Relaxed structures: Cu2ZnGeTe4

Biaxial strain was applied to Cu2ZnGeTe4 in the (001) plane. Positive strain is tensile. The atoms and the rest of the lattice relaxed, so that the only stress is the imposed one.

Cu2ZnGeTe4 (I-4), relaxed in revM06 (VASP):
{"group": "I-4", "cell": {"a": 6.077, "c": 11.973}, "sites": [["Cu", "2a", 0, 0, 0], ["Cu", "2d", 0, 0.5, 0.75], ["Ge", "2c", 0, 0.5, 0.25], ["Te", "8g", 0.2447, 0.7511, 0.1251], ["Zn", "2b", 0, 0, 0.5]]}

Cu2ZnGeTe4 (I-4), -0.5% biaxial strain in the (001) plane, relaxed in r2SCAN (our DFT code):
{"group": "I-4", "cell": {"a": 5.992, "c": 12.057}, "sites": [["Cu", "2a", 0, 0, 0], ["Cu", "2d", 0, 0.5, 0.75], ["Ge", "2c", 0, 0.5, 0.25], ["Te", "8g", 0.2391, 0.249, 0.8761], ["Zn", "2b", 0, 0, 0.5]]}

Cu2ZnGeTe4 (I-4), -0.5% biaxial strain in the (001) plane, relaxed in PBEsol (our DFT code):
{"group": "I-4", "cell": {"a": 5.946, "c": 11.977}, "sites": [["Cu", "2a", 0, 0, 0], ["Cu", "2d", 0, 0.5, 0.75], ["Ge", "2c", 0, 0.5, 0.25], ["Te", "8g", 0.2362, 0.2506, 0.8768], ["Zn", "2b", 0, 0, 0.5]]}

Cu2ZnGeTe4 (I-4), -0.5% biaxial strain in the (001) plane, relaxed in r2SCAN+D3(BJ)-ATM+SOC (our DFT code):
{"group": "I-4", "cell": {"a": 5.966, "c": 12.009}, "sites": [["Cu", "2a", 0, 0, 0], ["Cu", "2d", 0, 0.5, 0.75], ["Ge", "2c", 0, 0.5, 0.25], ["Te", "8g", 0.2387, 0.2495, 0.8763], ["Zn", "2b", 0, 0, 0.5]]}

Cu2ZnGeTe4 (I-4), -0.5% biaxial strain in the (001) plane, relaxed in HSE06 (our DFT code):
{"group": "I-4", "cell": {"a": 6.026, "c": 12.077}, "sites": [["Cu", "2a", 0, 0, 0], ["Cu", "2d", 0, 0.5, 0.75], ["Ge", "2c", 0, 0.5, 0.25], ["Te", "8g", 0.2437, 0.2461, 0.8752], ["Zn", "2b", 0, 0, 0.5]]}

Cu2ZnGeTe4 (I-4), -1% biaxial strain in the (001) plane, relaxed in r2SCAN (our DFT code):
{"group": "I-4", "cell": {"a": 5.962, "c": 12.122}, "sites": [["Cu", "2a", 0, 0, 0], ["Cu", "2d", 0, 0.5, 0.75], ["Ge", "2c", 0, 0.5, 0.25], ["Te", "8g", 0.2389, 0.2491, 0.8761], ["Zn", "2b", 0, 0, 0.5]]}

Cu2ZnGeTe4 (I-4), -1% biaxial strain in the (001) plane, relaxed in PBEsol (our DFT code):
{"group": "I-4", "cell": {"a": 5.916, "c": 12.046}, "sites": [["Cu", "2a", 0, 0, 0], ["Cu", "2d", 0, 0.5, 0.75], ["Ge", "2c", 0, 0.5, 0.25], ["Te", "8g", 0.236, 0.2508, 0.8767], ["Zn", "2b", 0, 0, 0.5]]}

Cu2ZnGeTe4 (I-4), -1% biaxial strain in the (001) plane, relaxed in r2SCAN+D3(BJ)-ATM+SOC (our DFT code):
{"group": "I-4", "cell": {"a": 5.936, "c": 12.076}, "sites": [["Cu", "2a", 0, 0, 0], ["Cu", "2d", 0, 0.5, 0.75], ["Ge", "2c", 0, 0.5, 0.25], ["Te", "8g", 0.2384, 0.2497, 0.8762], ["Zn", "2b", 0, 0, 0.5]]}

Cu2ZnGeTe4 (I-4), -1% biaxial strain in the (001) plane, relaxed in HSE06 (our DFT code):
{"group": "I-4", "cell": {"a": 5.995, "c": 12.141}, "sites": [["Cu", "2a", 0, 0, 0], ["Cu", "2d", 0, 0.5, 0.75], ["Ge", "2c", 0, 0.5, 0.25], ["Te", "8g", 0.2433, 0.2463, 0.8751], ["Zn", "2b", 0, 0, 0.5]]}

Cu2ZnGeTe4 (I-4), -1.5% biaxial strain in the (001) plane, relaxed in r2SCAN (our DFT code):
{"group": "I-4", "cell": {"a": 5.932, "c": 12.188}, "sites": [["Cu", "2a", 0, 0, 0], ["Cu", "2d", 0, 0.5, 0.75], ["Ge", "2c", 0, 0.5, 0.25], ["Te", "8g", 0.2386, 0.2493, 0.876], ["Zn", "2b", 0, 0, 0.5]]}

Cu2ZnGeTe4 (I-4), -1.5% biaxial strain in the (001) plane, relaxed in PBEsol (our DFT code):
{"group": "I-4", "cell": {"a": 5.886, "c": 12.114}, "sites": [["Cu", "2a", 0, 0, 0], ["Cu", "2d", 0, 0.5, 0.75], ["Ge", "2c", 0, 0.5, 0.25], ["Te", "8g", 0.2358, 0.2509, 0.8766], ["Zn", "2b", 0, 0, 0.5]]}

Cu2ZnGeTe4 (I-4), -1.5% biaxial strain in the (001) plane, relaxed in optPBE-vdW (VASP):
{"group": "I-4", "cell": {"a": 6.034, "c": 12.411}, "sites": [["Cu", "2a", 0, 0, 0], ["Cu", "2d", 0, 0.5, 0.75], ["Ge", "2c", 0, 0.5, 0.25], ["Te", "8g", 0.2376, 0.2499, 0.8762], ["Zn", "2b", 0, 0, 0.5]]}

Cu2ZnGeTe4 (I-4), -1.5% biaxial strain in the (001) plane, relaxed in r2SCAN+D3(BJ)-ATM+SOC (our DFT code):
{"group": "I-4", "cell": {"a": 5.906, "c": 12.144}, "sites": [["Cu", "2a", 0, 0, 0], ["Cu", "2d", 0, 0.5, 0.75], ["Ge", "2c", 0, 0.5, 0.25], ["Te", "8g", 0.2382, 0.2498, 0.8761], ["Zn", "2b", 0, 0, 0.5]]}

Cu2ZnGeTe4 (I-4), -1.5% biaxial strain in the (001) plane, relaxed in HSE06 (our DFT code):
{"group": "I-4", "cell": {"a": 5.965, "c": 12.206}, "sites": [["Cu", "2a", 0, 0, 0], ["Cu", "2d", 0, 0.5, 0.75], ["Ge", "2c", 0, 0.5, 0.25], ["Te", "8g", 0.2429, 0.2466, 0.875], ["Zn", "2b", 0, 0, 0.5]]}

Cu2ZnGeTe4 (I-4), -1.5% biaxial strain in the (001) plane, relaxed in revM06 (VASP):
{"group": "I-4", "cell": {"a": 5.985, "c": 12.198}, "sites": [["Cu", "2a", 0, 0, 0], ["Cu", "2d", 0, 0.5, 0.75], ["Ge", "2c", 0, 0.5, 0.25], ["Te", "8g", 0.2454, 0.7523, 0.1255], ["Zn", "2b", 0, 0, 0.5]]}

Cu2ZnGeTe4 (I-4), -1.5% biaxial strain in the (001) plane, relaxed in LDA (CP2K):
{"group": "I-4", "cell": {"a": 5.865, "c": 12.053}, "sites": [["Cu", "2a", 0, 0, 0], ["Cu", "2d", 0, 0.5, 0.75], ["Ge", "2c", 0, 0.5, 0.25], ["Te", "8g", 0.2372, 0.2507, 0.8765], ["Zn", "2b", 0, 0, 0.5]]}

Cu2ZnGeTe4 (I-4), -1.5% biaxial strain in the (001) plane, other dimensions held, relaxed in r2SCAN (our DFT code):
{"group": "I-4", "cell": {"a": 5.932, "c": 11.991}, "sites": [["Cu", "2a", 0, 0, 0], ["Cu", "2d", 0, 0.5, 0.75], ["Ge", "2c", 0, 0.5, 0.25], ["Te", "8g", 0.2388, 0.2494, 0.8762], ["Zn", "2b", 0, 0, 0.5]]}

Cu2ZnGeTe4 (I-4), -1.5% biaxial strain in the (001) plane, other dimensions held, relaxed in PBEsol (our DFT code):
{"group": "I-4", "cell": {"a": 5.886, "c": 11.904}, "sites": [["Cu", "2a", 0, 0, 0], ["Cu", "2d", 0, 0.5, 0.75], ["Ge", "2c", 0, 0.5, 0.25], ["Te", "8g", 0.2361, 0.251, 0.8768], ["Zn", "2b", 0, 0, 0.5]]}

Cu2ZnGeTe4 (I-4), -1.5% biaxial strain in the (001) plane, other dimensions held, relaxed in r2SCAN+D3(BJ)-ATM+SOC (our DFT code):
{"group": "I-4", "cell": {"a": 5.906, "c": 11.941}, "sites": [["Cu", "2a", 0, 0, 0], ["Cu", "2d", 0, 0.5, 0.75], ["Ge", "2c", 0, 0.5, 0.25], ["Te", "8g", 0.2384, 0.2498, 0.8763], ["Zn", "2b", 0, 0, 0.5]]}

Cu2ZnGeTe4 (I-4), -1.5% biaxial strain in the (001) plane, other dimensions held, relaxed in HSE06 (our DFT code):
{"group": "I-4", "cell": {"a": 5.965, "c": 12.011}, "sites": [["Cu", "2a", 0, 0, 0], ["Cu", "2d", 0, 0.5, 0.75], ["Ge", "2c", 0, 0.5, 0.25], ["Te", "8g", 0.2428, 0.2467, 0.8753], ["Zn", "2b", 0, 0, 0.5]]}
